Relaxed structures: RuRhAl2

One point defect at a time was put into RuRhAl2: Al vacancy (site 6 of 6); Ru vacancy (site 1 of 3); Rh vacancy (site 1 of 3). The perfect cell has 24 atoms. Its lattice was held, and the atoms relaxed.

RuRhAl2 (Pm), relaxed in PBE (Quantum ESPRESSO):
{"group": "Pm", "cell": {"a": 5.196, "b": 4.242, "c": 7.346, "beta": 90.02}, "sites": [["Al", "1a", 0.0028, 0, 0.0028], ["Al", "1a", 0.3297, 0, 0.3338], ["Al", "1a", 0.6659, 0, 0.6643], ["Al", "1b", 0, 0.5, 0.4971], ["Al", "1b", 0.3312, 0.5, 0.8329], ["Al", "1b", 0.6705, 0.5, 0.169], ["Rh", "1a", 0.5037, 0, 0.9982], ["Rh", "1b", 0.4985, 0.5, 0.5019], ["Rh", "1b", 0.8315, 0.5, 0.8332], ["Ru", "1a", 0.165, 0, 0.6691], ["Ru", "1a", 0.8303, 0, 0.3334], ["Ru", "1b", 0.1711, 0.5, 0.1643]]}

A neutral Al vacancy (site 6 of 6) in RuRhAl2 (Pm), 24-atom cell, relaxed in PBE (Quantum ESPRESSO):
23
Lattice="-5.1956 4.2422 0.0009 5.1956 4.2422 -0.0009 0.0012 -4.2422 -7.3461" pbc="T T T"
Rh -2.592 -0.004 -7.34
Rh 2.604 0.004 -7.341
Al -1.701 -2.121 -6.11
Rh 0.903 -2.121 -6.12
Rh 0.87 2.121 -6.111
Al -3.46 0.023 -4.9
Ru -0.882 0.049 -4.932
Al 1.736 -0.023 -4.901
Ru -0.882 4.193 -4.932
Rh -2.594 2.121 -3.681
Al -0.009 2.121 -3.668
Rh 2.597 2.121 -3.681
Al 5.163 2.121 -3.667
Al -1.718 -0.006 -2.453
Ru 0.871 0.001 -2.456
Al -1.718 4.248 -2.453
Ru 0.871 4.241 -2.456
Al -3.472 2.121 -1.236
Ru -0.878 2.121 -1.214
Al 1.723 2.121 -1.211
Ru -0.893 6.363 -1.157
Al -0.001 4.251 -0.006
Al -0.001 8.476 -0.006

A neutral Ru vacancy (site 1 of 3) in RuRhAl2 (Pm), 24-atom cell, relaxed in PBE (Quantum ESPRESSO):
23
Lattice="-5.1956 4.2422 0.0009 5.1956 4.2422 -0.0009 0.0012 -4.2422 -7.3461" pbc="T T T"
Rh -2.626 0.001 -7.343
Rh 2.569 -0.001 -7.343
Al -1.72 -2.121 -6.131
Rh 0.849 -2.121 -6.132
Al -1.701 2.121 -6.123
Rh 0.892 2.121 -6.136
Ru -0.859 0.002 -4.915
Al 1.734 0.014 -4.883
Ru -0.859 4.24 -4.915
Al 1.734 4.228 -4.883
Rh -2.569 2.121 -3.681
Rh 2.596 2.121 -3.674
Al 0.001 2.121 -3.642
Al -0.016 6.363 -3.648
Al -1.688 0.01 -2.444
Ru 0.901 -0.004 -2.436
Al -1.688 4.232 -2.444
Ru 0.901 4.246 -2.436
Al 1.697 2.121 -1.245
Ru -0.894 6.363 -1.206
Al 1.724 6.363 -1.233
Al -0.037 4.232 -0.027
Al 5.159 4.252 -0.028

A neutral Rh vacancy (site 1 of 3) in RuRhAl2 (Pm), 24-atom cell, relaxed in PBE (Quantum ESPRESSO):
23
Lattice="-5.1956 4.2422 0.0009 5.1956 4.2422 -0.0009 0.0012 -4.2422 -7.3461" pbc="T T T"
Rh -2.616 0.003 -7.329
Rh 2.58 -0.003 -7.33
Rh 0.893 -2.121 -6.128
Al -1.725 2.121 -6.085
Rh 0.868 2.121 -6.11
Al 3.458 2.121 -6.121
Al -3.425 0.031 -4.865
Ru -0.834 -0.014 -4.907
Al 1.771 -0.031 -4.866
Ru -0.834 4.256 -4.907
Al -0.044 2.121 -3.668
Rh 2.602 2.121 -3.687
Al -5.176 2.121 -3.648
Al -1.745 0.02 -2.462
Ru 0.859 0.015 -2.455
Al -1.745 4.222 -2.462
Ru 0.859 4.227 -2.455
Al -3.47 2.121 -1.268
Ru -0.9 2.121 -1.212
Al 1.738 2.121 -1.244
Ru -0.871 6.363 -1.221
Al 5.181 4.226 -0.018
Al -0.015 4.259 -0.018
